Relaxed structures: CsSnGaF6

A uniaxial stress strained CsSnGaF6 along [001]. Positive strain is tensile. Indices refer to the conventional cell of the ordered crystal (P1). The atoms and the rest of the lattice relaxed, so that the only stress is the imposed one.

CsSnGaF6 (P1), relaxed in AM05 (VASP):
9
Lattice="-0.0014 5.7193 -0.0161 0.0106 2.6918 5.0615 5.935 -0.0032 -0.0127" pbc="T T T"
Cs 0.035 0.012 0.009
F 4.357 2.749 0.167
F 2.434 4.354 1.289
F 2.17 1.551 1.43
Ga 3.45 2.822 1.831
F 4.67 4.287 2.475
F 4.536 1.419 2.568
Sn 3.007 5.505 3.254
F 2.706 3.179 3.575

CsSnGaF6 (P1), relaxed in SG4 (VASP):
9
Lattice="0.0013 5.6891 -0.004 0.0159 2.6883 5.0374 5.8972 -0.0005 -0.0078" pbc="T T T"
Cs 0.012 0.012 0.006
F 4.348 2.749 0.166
F 2.417 4.344 1.286
F 2.165 1.538 1.418
Ga 3.437 2.817 1.83
F 4.65 4.274 2.481
F 4.521 1.405 2.562
Sn 2.978 5.497 3.255
F 2.689 3.154 3.573

CsSnGaF6 (P1), relaxed in HSE06 (our DFT code) (doubtful: this method may have relaxed the cell to another structure than the given one):
9
Lattice="-0.0021 5.7244 -0.0531 0.0104 2.6616 5.0608 5.949 -0.004 -0.0125" pbc="T T T"
Cs 0.048 5.671 0.009
F 4.41 2.758 0.169
F 2.137 1.689 1.239
F 2.564 4.42 1.285
Ga 3.457 2.806 1.802
F 4.466 1.379 2.535
F 4.675 4.218 2.573
Sn 3.025 5.42 3.314
F 2.645 3.155 3.509

CsSnGaF6 (P1), relaxed in CAM-B3LYP (our DFT code) (doubtful: this method may have relaxed the cell to another structure than the given one):
9
Lattice="-0.0031 5.7194 -0.044 0.0085 2.6671 5.0498 5.89 -0.0049 -0.014" pbc="T T T"
Cs 0.034 5.667 0.026
F 4.38 2.763 0.171
F 2.121 1.689 1.215
F 2.537 4.416 1.278
Ga 3.427 2.809 1.8
F 4.425 1.38 2.534
F 4.632 4.217 2.582
Sn 2.983 5.425 3.324
F 2.603 3.143 3.497

CsSnGaF6 (P1), relaxed in LDA (CP2K):
9
Lattice="0.0119 5.5834 0.0207 0.0463 2.6601 4.9295 5.5132 0.0105 0.0233" pbc="T T T"
Cs 5.446 5.587 0.049
F 4.159 2.745 0.162
F 2.262 4.309 1.269
F 2.013 1.518 1.351
Ga 3.256 2.792 1.816
F 4.43 4.213 2.504
F 4.31 6.942 2.549
Sn 2.74 5.441 3.26
F 2.501 3.063 3.542

CsSnGaF6 (P1), -1.2% uniaxial strain along [001], relaxed in PBEsol (our DFT code) (doubtful):
9
Lattice="0.0012 5.664 -0.0002 0.0232 2.6797 5.0319 5.7421 -0.0005 0.0013" pbc="T T T"
Cs 5.723 0.008 0.002
F 4.259 2.75 0.174
F 2.339 4.331 1.299
F 2.099 1.525 1.418
Ga 3.359 2.809 1.835
F 4.558 4.26 2.493
F 4.433 1.394 2.562
Sn 2.885 5.481 3.257
F 2.613 3.127 3.574

CsSnGaF6 (P1), -1.2% uniaxial strain along [001], relaxed in SG4 (VASP):
9
Lattice="0.002 5.6906 -0.003 0.018 2.6898 5.0588 5.8258 0.0003 -0.0054" pbc="T T T"
F 4.301 2.756 0.173
F 2.377 4.346 1.303
F 2.133 1.532 1.435
Ga 3.401 2.819 1.84
F 4.611 4.279 2.491
F 4.484 1.405 2.571
Sn 2.936 5.503 3.262
F 2.658 3.151 3.587
Cs 5.839 2.701 5.053

CsSnGaF6 (P1), -1.2% uniaxial strain along [001], relaxed in HSE06 (our DFT code) (doubtful: this method may have relaxed the cell to another structure than the given one):
9
Lattice="-0.0002 5.7333 -0.0606 0.012 2.6588 5.0728 5.8764 -0.002 -0.0112" pbc="T T T"
Cs 0.034 5.673 -0.001
F 4.367 2.762 0.169
F 2.097 1.696 1.239
F 2.531 4.428 1.29
Ga 3.419 2.808 1.804
F 4.422 1.38 2.538
F 4.638 4.221 2.579
Sn 2.986 5.421 3.318
F 2.609 3.161 3.513

CsSnGaF6 (P1), -1.2% uniaxial strain along [001], relaxed in CAM-B3LYP (our DFT code) (doubtful: this method may have relaxed the cell to another structure than the given one):
9
Lattice="-0.0017 5.7277 -0.0508 0.0096 2.6648 5.0622 5.818 -0.0035 -0.0129" pbc="T T T"
Cs 0.02 5.667 0.019
F 4.34 2.769 0.171
F 2.081 1.702 1.206
F 2.509 4.427 1.284
Ga 3.39 2.811 1.802
F 4.378 1.379 2.537
F 4.595 4.216 2.594
Sn 2.943 5.423 3.333
F 2.563 3.147 3.498

CsSnGaF6 (P1), -1.2% uniaxial strain along [001], relaxed in LDA (CP2K):
9
Lattice="0.0129 5.5898 0.0171 0.0478 2.6601 4.9477 5.4486 0.0113 0.0243" pbc="T T T"
Cs 5.368 5.587 0.05
F 4.122 2.747 0.164
F 2.24 4.321 1.276
F 1.979 1.524 1.354
Ga 3.223 2.794 1.82
F 4.396 4.212 2.519
F 4.271 6.949 2.556
Sn 2.704 5.442 3.268
F 2.461 3.07 3.544

CsSnGaF6 (P1), -2.4% uniaxial strain along [001], relaxed in PBEsol (our DFT code) (doubtful):
9
Lattice="0.0013 5.6666 0.0001 0.0253 2.6812 5.0536 5.6723 -0.0004 0.0038" pbc="T T T"
F 4.213 2.756 0.18
F 2.302 4.335 1.315
F 2.066 1.521 1.434
Ga 3.324 2.811 1.845
F 4.52 4.264 2.505
F 4.396 1.393 2.571
Sn 2.845 5.486 3.265
F 2.581 3.127 3.587
Cs 5.663 2.688 5.053

CsSnGaF6 (P1), -2.4% uniaxial strain along [001], relaxed in SG4 (VASP):
9
Lattice="0.0014 5.6924 -0.002 0.0183 2.6916 5.0809 5.755 -0.0003 -0.0046" pbc="T T T"
F 4.255 2.762 0.18
F 2.337 4.349 1.318
F 2.101 1.526 1.45
Ga 3.364 2.821 1.85
F 4.571 4.282 2.503
F 4.446 1.404 2.579
Sn 2.894 5.508 3.269
F 2.624 3.148 3.598
Cs 5.751 2.702 5.071

CsSnGaF6 (P1), -2.4% uniaxial strain along [001], relaxed in HSE06 (our DFT code) (doubtful: this method may have relaxed the cell to another structure than the given one):
9
Lattice="0.0017 5.7405 -0.0665 0.0147 2.6566 5.0868 5.805 0 -0.0089" pbc="T T T"
Cs 0.021 5.678 -0.014
F 4.32 2.765 0.169
F 2.061 1.692 1.257
F 2.491 4.43 1.297
Ga 3.383 2.81 1.809
F 4.385 1.382 2.545
F 4.601 4.228 2.579
Sn 2.949 5.426 3.318
F 2.581 3.168 3.523

CsSnGaF6 (P1), -2.4% uniaxial strain along [001], relaxed in CAM-B3LYP (our DFT code) (doubtful: this method may have relaxed the cell to another structure than the given one):
9
Lattice="0.0002 5.7358 -0.0575 0.012 2.6624 5.0756 5.7473 -0.0015 -0.0108" pbc="T T T"
Cs 0.007 5.671 0.007
F 4.295 2.771 0.171
F 2.044 1.702 1.22
F 2.473 4.432 1.291
Ga 3.354 2.813 1.806
F 4.339 1.38 2.542
F 4.558 4.223 2.595
Sn 2.906 5.427 3.334
F 2.534 3.155 3.507

CsSnGaF6 (P1), -2.4% uniaxial strain along [001], relaxed in LDA (CP2K):
9
Lattice="0.0145 5.5936 0.0172 0.0472 2.6621 4.9711 5.3825 0.0128 0.0228" pbc="T T T"
Cs 5.286 5.593 0.048
F 4.079 2.754 0.168
F 2.21 4.329 1.288
F 1.948 1.523 1.364
Ga 3.19 2.796 1.827
F 4.361 4.214 2.534
F 4.237 6.953 2.565
Sn 2.665 5.447 3.275
F 2.423 3.071 3.55

CsSnGaF6 (P1), -3.6% uniaxial strain along [001], relaxed in PBEsol (our DFT code) (doubtful):
9
Lattice="0.0016 5.6687 0.0005 0.0251 2.6827 5.0783 5.6026 -0.0001 0.0036" pbc="T T T"
F 4.168 2.762 0.187
F 2.264 4.338 1.329
F 2.035 1.515 1.449
Ga 3.288 2.813 1.854
F 4.481 4.267 2.517
F 4.358 1.393 2.581
Sn 2.803 5.492 3.271
F 2.547 3.125 3.598
Cs 5.575 2.689 5.075

CsSnGaF6 (P1), -3.6% uniaxial strain along [001], relaxed in AM05 (VASP):
9
Lattice="-0.0029 5.723 -0.0135 0.0123 2.6959 5.1286 5.7214 -0.0046 -0.0088" pbc="T T T"
F 4.216 2.767 0.187
F 2.316 4.362 1.335
F 2.07 1.535 1.477
Ga 3.34 2.825 1.86
F 4.55 4.296 2.51
F 4.42 1.414 2.594
Sn 2.881 5.516 3.276
F 2.605 3.173 3.612
Cs 5.718 2.699 5.114

CsSnGaF6 (P1), -3.6% uniaxial strain along [001], relaxed in SG4 (VASP):
9
Lattice="0.0011 5.6948 -0.0015 0.0186 2.6933 5.1037 5.6842 -0.0006 -0.0037" pbc="T T T"
F 4.208 2.768 0.186
F 2.3 4.353 1.332
F 2.068 1.522 1.465
Ga 3.328 2.823 1.859
F 4.531 4.285 2.515
F 4.407 1.403 2.589
Sn 2.853 5.512 3.276
F 2.589 3.148 3.609
Cs 5.663 2.702 5.091

CsSnGaF6 (P1), -3.6% uniaxial strain along [001], relaxed in HSE06 (our DFT code) (doubtful: this method may have relaxed the cell to another structure than the given one):
9
Lattice="0.0031 5.7477 -0.0723 0.0161 2.6546 5.1016 5.7336 0.0014 -0.0076" pbc="T T T"
Cs 0.007 5.681 -0.023
F 4.276 2.769 0.17
F 2.024 1.693 1.267
F 2.455 4.435 1.304
Ga 3.346 2.812 1.813
F 4.344 1.383 2.55
F 4.563 4.233 2.583
Sn 2.91 5.429 3.32
F 2.547 3.174 3.529

CsSnGaF6 (P1), -3.6% uniaxial strain along [001], relaxed in CAM-B3LYP (our DFT code) (doubtful: this method may have relaxed the cell to another structure than the given one):
9
Lattice="0.0019 5.7442 -0.0639 0.0136 2.6604 5.0893 5.6767 0.0002 -0.0095" pbc="T T T"
Cs 5.67 5.676 -0.012
F 4.251 2.774 0.171
F 2.007 1.703 1.231
F 2.437 4.437 1.297
Ga 3.318 2.815 1.809
F 4.3 1.382 2.547
F 4.522 4.228 2.597
Sn 2.868 5.431 3.335
F 2.503 3.162 3.514

CsSnGaF6 (P1), -3.6% uniaxial strain along [001], relaxed in LDA (CP2K):
9
Lattice="0.0133 5.5985 0.0165 0.0452 2.6639 4.9978 5.3163 0.0116 0.0212" pbc="T T T"
Cs 5.201 5.595 0.045
F 4.033 2.759 0.173
F 2.177 4.334 1.301
F 1.918 1.518 1.377
Ga 3.156 2.798 1.836
F 4.323 4.218 2.548
F 4.199 6.959 2.577
Sn 2.623 5.451 3.281
F 2.386 3.071 3.558

CsSnGaF6 (P1), -3.6% uniaxial strain along [001], other dimensions held, relaxed in PBEsol (our DFT code) (doubtful):
9
Lattice="0.0015 5.6612 -0.0001 0.0215 2.6785 5.0118 5.6026 -0.0001 -0.0002" pbc="T T T"
Cs 5.552 5.659 0
F 4.185 2.756 0.166
F 2.279 4.338 1.287
F 2.025 1.534 1.399
Ga 3.287 2.81 1.827
F 4.346 1.383 2.55
F 4.48 4.254 2.497
Sn 2.793 5.479 3.249
F 2.536 3.123 3.564

CsSnGaF6 (P1), -3.6% uniaxial strain along [001], other dimensions held, relaxed in SG4 (VASP):
9
Lattice="0.0012 5.6896 -0.004 0.0151 2.6885 5.0382 5.6843 -0.0005 -0.0075" pbc="T T T"
F 4.226 2.763 0.165
F 2.312 4.351 1.29
F 2.059 1.538 1.417
Ga 3.326 2.82 1.832
F 4.529 4.275 2.493
F 4.396 1.395 2.558
Sn 2.844 5.502 3.252
F 2.58 3.147 3.576
Cs 5.66 2.69 5.029

CsSnGaF6 (P1), -3.6% uniaxial strain along [001], other dimensions held, relaxed in HSE06 (our DFT code) (doubtful: this method may have relaxed the cell to another structure than the given one):
9
Lattice="-0.0017 5.7268 -0.0546 0.0084 2.6613 5.0596 5.7336 -0.0034 -0.0136" pbc="T T T"
Cs 5.73 5.654 -0.014
F 4.287 2.764 0.165
F 2.027 1.697 1.232
F 2.458 4.429 1.284
Ga 3.345 2.81 1.802
F 4.337 1.373 2.534
F 4.554 4.22 2.579
Sn 2.891 5.421 3.313
F 2.533 3.155 3.51

CsSnGaF6 (P1), -3.6% uniaxial strain along [001], other dimensions held, relaxed in CAM-B3LYP (our DFT code) (doubtful: this method may have relaxed the cell to another structure than the given one):
9
Lattice="-0.0035 5.7166 -0.0424 0.0064 2.6672 5.0539 5.6767 -0.0052 -0.0146" pbc="T T T"
Cs 5.659 5.645 0.005
F 4.256 2.767 0.169
F 2.012 1.695 1.214
F 2.432 4.423 1.283
Ga 3.317 2.811 1.803
F 4.298 1.372 2.536
F 4.511 4.216 2.591
Sn 2.847 5.423 3.327
F 2.495 3.14 3.502

CsSnGaF6 (P1), -3.6% uniaxial strain along [001], other dimensions held, relaxed in LDA (CP2K):
9
Lattice="0.012 5.5826 0.0231 0.0463 2.6619 4.9313 5.3163 0.0103 0.0232" pbc="T T T"
Cs 5.199 5.571 0.061
F 4.049 2.747 0.158
F 1.911 1.538 1.33
F 2.192 4.331 1.266
Ga 3.159 2.793 1.816
F 4.324 4.201 2.534
F 4.188 6.93 2.556
Sn 2.61 5.435 3.267
F 2.382 3.065 3.532
